Relaxed structures: SrCuCo2F8

Films of SrCuCo2F8 with (010) faces were cut to different thicknesses. Each has the bulk's composition, and bare surfaces. Indices refer to the conventional cell of the ordered crystal (Cmmm). The in-plane lattice was held at the bulk's, and all atoms relaxed.

SrCuCo2F8 (Cmmm), spin-polarized, relaxed in r2SCAN+rVV10:
{"group": "Cmmm", "cell": {"a": 6.72, "b": 7.145, "c": 6.588}, "sites": [["Co", "4l", 0, 0.5, 0.2672], ["Cu", "2d", 0, 0, 0.5], ["F", "4i", 0, 0.3318, 0], ["F", "4j", 0, 0.3151, 0.5], ["F", "8o", 0.2042, 0, 0.2879], ["Sr", "2a", 0, 0, 0]]}

The (010) surface of SrCuCo2F8 (Cmmm), 3.6 Å film, spin-polarized, relaxed in r2SCAN:
12
Lattice="6.5946 0 0 0 6.7569 0 0 0 15.6198" pbc="T T F"
F 0 0 6.621
F 3.297 0 6.56
Co 1.73 0 7.81
Co 4.865 0 7.81
F 1.889 2.05 7.81
F 4.705 2.05 7.81
Sr 0 3.378 7.81
Cu 3.297 3.378 7.81
F 1.889 4.707 7.81
F 4.705 4.707 7.81
F 0 0 8.999
F 3.297 0 9.06

The (010) surface of SrCuCo2F8 (Cmmm), 3.6 Å film, spin-polarized, relaxed in PBEsol:
12
Lattice="6.5232 0 0 0 6.8017 0 0 0 15.6198" pbc="T T F"
F 0 0 6.649
F 3.262 0 6.571
Co 1.708 0 7.81
Co 4.815 0 7.81
F 1.83 2.016 7.81
F 4.694 2.016 7.81
Sr 0 3.401 7.81
Cu 3.262 3.401 7.81
F 1.83 4.786 7.81
F 4.694 4.786 7.81
F 0 0 8.971
F 3.262 0 9.049

The (010) surface of SrCuCo2F8 (Cmmm), 3.6 Å film, spin-polarized, relaxed in r2SCAN+rVV10:
12
Lattice="6.589 0 0 0 6.7197 0 0 0 15.6198" pbc="T T F"
F 0 0 6.629
F 3.294 0 6.571
Co 1.726 0 7.81
Co 4.863 0 7.81
F 1.879 2.042 7.81
F 4.709 2.042 7.81
Sr 0 3.36 7.81
Cu 3.294 3.36 7.81
F 1.879 4.678 7.81
F 4.709 4.678 7.81
F 0 0 8.991
F 3.294 0 9.049

The (010) surface of SrCuCo2F8 (Cmmm), 7.2 Å film, spin-polarized, relaxed in r2SCAN:
24
Lattice="6.5946 0 0 0 6.7569 0 0 0 19.2095" pbc="T T F"
F 3.297 0 6.471
F 0 0 6.609
Co 1.744 0 7.68
Co 4.851 0 7.68
F 1.902 2.022 7.805
F 4.692 2.022 7.805
Sr 0 3.378 7.848
F 1.902 4.735 7.805
F 4.692 4.735 7.805
Cu 3.297 3.378 8.04
F 0 0 9.034
F 3.297 0 9.046
F 0 3.378 10.176
F 3.297 3.378 10.163
Cu 3.297 0 11.17
Sr 0 0 11.362
F 1.902 1.357 11.405
F 4.692 1.357 11.405
F 1.902 5.4 11.405
F 4.692 5.4 11.405
Co 1.744 3.378 11.53
Co 4.851 3.378 11.53
F 0 3.378 12.6
F 3.297 3.378 12.739

The (010) surface of SrCuCo2F8 (Cmmm), 7.2 Å film, spin-polarized, relaxed in PBEsol:
24
Lattice="6.5232 0 0 0 6.8017 0 0 0 19.2095" pbc="T T F"
F 3.262 0 6.461
F 0 0 6.561
Co 1.706 0 7.635
Co 4.817 0 7.635
F 1.827 1.969 7.772
F 4.696 1.969 7.772
F 1.827 4.833 7.772
F 4.696 4.833 7.772
Sr 0 3.401 7.928
Cu 3.262 3.401 8.093
F 0 0 8.966
F 3.262 0 9.001
F 0 3.401 10.243
F 3.262 3.401 10.209
Cu 3.262 0 11.117
Sr 0 0 11.281
F 1.827 1.432 11.438
F 4.696 1.432 11.438
F 1.827 5.369 11.438
F 4.696 5.369 11.438
Co 1.706 3.401 11.574
Co 4.817 3.401 11.574
F 0 3.401 12.649
F 3.262 3.401 12.749

The (010) surface of SrCuCo2F8 (Cmmm), 7.2 Å film, spin-polarized, relaxed in r2SCAN+rVV10:
24
Lattice="6.589 0 0 0 6.7197 0 0 0 19.2095" pbc="T T F"
F 3.294 0 6.497
F 0 0 6.633
Co 1.74 0 7.708
Co 4.849 0 7.708
F 1.9 2.011 7.83
F 4.689 2.011 7.83
Sr 0 3.36 7.825
F 1.9 4.709 7.83
F 4.689 4.709 7.83
Cu 3.294 3.36 8.052
F 0 0 9.057
F 3.294 0 9.059
F 0 3.36 10.152
F 3.294 3.36 10.151
Cu 3.294 0 11.158
Sr 0 0 11.384
F 1.9 1.349 11.379
F 4.689 1.349 11.379
F 1.9 5.371 11.379
F 4.689 5.371 11.379
Co 1.74 3.36 11.502
Co 4.849 3.36 11.502
F 0 3.36 12.576
F 3.294 3.36 12.712

The (010) surface of SrCuCo2F8 (Cmmm), 10.8 Å film, spin-polarized, relaxed in r2SCAN:
36
Lattice="6.5946 0 0 0 6.7569 0 0 0 22.7992" pbc="T T F"
F 3.297 0 6.529
F 0 0 6.632
Co 1.746 0 7.743
Co 4.849 0 7.743
F 1.897 2.026 7.802
F 4.697 2.026 7.802
Sr 0 3.378 7.775
F 1.897 4.731 7.802
F 4.697 4.731 7.802
Cu 3.297 3.378 7.981
F 0 0 9.032
F 3.297 0 9.115
F 3.297 3.378 10.107
F 0 3.378 10.161
Sr 0 0 11.4
Cu 3.297 0 11.4
F 1.899 1.386 11.4
F 4.696 1.386 11.4
Co 1.744 3.378 11.4
Co 4.851 3.378 11.4
F 1.899 5.371 11.4
F 4.696 5.371 11.4
F 0 3.378 12.638
F 3.297 3.378 12.693
F 3.297 0 13.684
F 0 0 13.767
Cu 3.297 3.378 14.819
F 1.897 2.026 14.997
F 4.697 2.026 14.997
Sr 0 3.378 15.024
F 1.897 4.731 14.997
F 4.697 4.731 14.997
Co 1.746 0 15.056
Co 4.849 0 15.056
F 0 0 16.167
F 3.297 0 16.271

The (010) surface of SrCuCo2F8 (Cmmm), 10.8 Å film, spin-polarized, relaxed in r2SCAN+rVV10:
36
Lattice="6.589 0 0 0 6.7197 0 0 0 22.7992" pbc="T T F"
F 3.294 0 6.567
F 0 0 6.658
Co 1.743 0 7.779
Co 4.846 0 7.779
F 1.894 2.015 7.848
F 4.695 2.015 7.848
Sr 0 3.36 7.771
F 1.894 4.705 7.848
F 4.695 4.705 7.848
Cu 3.294 3.36 8.022
F 0 0 9.047
F 3.294 0 9.15
F 3.294 3.36 10.118
F 0 3.36 10.158
Sr 0 0 11.4
Cu 3.294 0 11.4
F 1.895 1.378 11.4
F 4.693 1.378 11.4
Co 1.736 3.36 11.4
Co 4.853 3.36 11.4
F 1.895 5.342 11.4
F 4.693 5.342 11.4
F 0 3.36 12.641
F 3.294 3.36 12.681
F 3.294 0 13.649
F 0 0 13.752
Cu 3.294 3.36 14.777
Co 1.743 0 15.02
Co 4.846 0 15.02
F 1.894 2.015 14.951
F 4.695 2.015 14.951
Sr 0 3.36 15.028
F 1.894 4.705 14.951
F 4.695 4.705 14.951
F 0 0 16.141
F 3.294 0 16.233
